Relaxed structures: Cs2AgCl7

In Cs2AgCl7, a fraction x of the Cs atoms was replaced by Rb. Every composition used one cell of 10 atoms with 2 of these sites, and the atoms and the lattice relaxed.

Cs2AgCl7 (I4/mmm), relaxed in TM (VASP):
{"group": "I4/mmm", "cell": {"a": 7.564, "c": 10.348}, "sites": [["Ag", "2a", 0, 0, 0], ["Cl", "2b", 0, 0, 0.5], ["Cl", "4e", 0, 0, 0.2787], ["Cl", "8h", 0.2175, 0.2175, 0], ["Cs", "4d", 0, 0.5, 0.25]]}

CsRbAgCl7 (I-4m2), unstable to distortion according to a learned potential, relaxed in PBEsol (our DFT code):
{"group": "I-4m2", "cell": {"a": 7.518, "c": 10.331}, "sites": [["Ag", "2a", 0, 0, 0], ["Cl", "2b", 0, 0, 0.5], ["Cl", "4e", 0, 0, 0.2797], ["Cl", "8g", 0.2178, 0.2178, 0], ["Cs", "2c", 0, 0.5, 0.25], ["Rb", "2d", 0, 0.5, 0.75]]}

CsRbAgCl7 (I-4m2), unstable to distortion according to a learned potential, relaxed in r2SCAN+D4 (our DFT code):
{"group": "I-4m2", "cell": {"a": 7.593, "c": 10.396}, "sites": [["Ag", "2a", 0, 0, 0], ["Cl", "2b", 0, 0, 0.5], ["Cl", "4e", 0, 0, 0.2802], ["Cl", "8g", 0.2167, 0.2167, 0], ["Cs", "2c", 0, 0.5, 0.25], ["Rb", "2d", 0, 0.5, 0.75]]}

CsRbAgCl7 (I-4m2), unstable to distortion according to a learned potential, relaxed in TM (VASP):
{"group": "I-4m2", "cell": {"a": 7.52, "c": 10.286}, "sites": [["Ag", "2a", 0, 0, 0], ["Cl", "2b", 0, 0, 0.5], ["Cl", "4e", 0, 0, 0.2777], ["Cl", "8g", 0.2187, 0.2187, 0], ["Cs", "2c", 0, 0.5, 0.25], ["Rb", "2d", 0, 0.5, 0.75]]}

Rb2AgCl7 (I4/mmm), unstable to distortion according to a learned potential, relaxed in PBEsol (our DFT code):
{"group": "I4/mmm", "cell": {"a": 7.474, "c": 10.264}, "sites": [["Ag", "2a", 0, 0, 0], ["Cl", "2b", 0, 0, 0.5], ["Cl", "4e", 0, 0, 0.2785], ["Cl", "8h", 0.2191, 0.2191, 0], ["Rb", "4d", 0, 0.5, 0.25]]}

Rb2AgCl7 (I4/mmm), unstable to distortion according to a learned potential, relaxed in TM (VASP):
{"group": "I4/mmm", "cell": {"a": 7.473, "c": 10.215}, "sites": [["Ag", "2a", 0, 0, 0], ["Cl", "2b", 0, 0, 0.5], ["Cl", "4e", 0, 0, 0.2766], ["Cl", "8h", 0.22, 0.22, 0], ["Rb", "4d", 0, 0.5, 0.25]]}
